Relaxed structures: NiPt

Films of NiPt with (11-20) faces were cut to different thicknesses. Each has the bulk's composition, and bare surfaces. Indices refer to the conventional cell of the ordered crystal (R-3m). On the cubic axes of the simpler crystal in which Ni and Pt aren't told apart, (11-20) is of the type {110}. The in-plane lattice was held at the bulk's, and all atoms relaxed.

The (11-20) surface of NiPt (R-3m), 4.0 Å film, spin-polarized, relaxed in PBEsol (VASP):
6
Lattice="4.4605 -0.001 0 -1.608 4.3526 0 0 0 15.6772" pbc="T T F"
Pt 2.23 -0.001 6.548
Ni -0.804 2.176 6.677
Ni 0 0 7.839
Pt 1.426 2.176 7.839
Ni -0.804 2.176 9
Pt 2.23 -0.001 9.13

The (11-20) surface of NiPt (R-3m), 5.4 Å film, spin-polarized, relaxed in PBEsol (VASP):
8
Lattice="4.4605 -0.001 0 -1.608 4.3526 0 0 0 17.0158" pbc="T T F"
Pt 2.23 -0.001 6.532
Ni -0.804 2.176 6.738
Ni 0 0 7.789
Pt 1.426 2.176 7.779
Pt 2.23 -0.001 9.237
Ni -0.804 2.176 9.227
Ni 0 0 10.278
Pt 1.426 2.176 10.484

The (11-20) surface of NiPt (R-3m), 6.7 Å film, spin-polarized, relaxed in PBEsol (VASP):
10
Lattice="4.4605 -0.001 0 -1.608 4.3526 0 0 0 18.3544" pbc="T T F"
Pt 2.23 -0.001 6.565
Ni -0.804 2.176 6.743
Ni 0 0 7.825
Pt 1.426 2.176 7.774
Pt 2.23 -0.001 9.177
Ni -0.804 2.176 9.177
Ni 0 0 10.529
Pt 1.426 2.176 10.58
Ni -0.804 2.176 11.611
Pt 2.23 -0.001 11.79

The (11-20) surface of NiPt (R-3m), 8.0 Å film, spin-polarized, relaxed in PBEsol (VASP):
12
Lattice="4.4605 -0.001 0 -1.608 4.3526 0 0 0 19.693" pbc="T T F"
Pt 2.23 -0.001 6.541
Ni -0.804 2.176 6.744
Ni 0 0 7.839
Pt 1.426 2.176 7.787
Pt 2.23 -0.001 9.178
Ni -0.804 2.176 9.201
Ni 0 0 10.492
Pt 1.426 2.176 10.515
Pt 2.23 -0.001 11.906
Ni -0.804 2.176 11.854
Ni 0 0 12.949
Pt 1.426 2.176 13.152
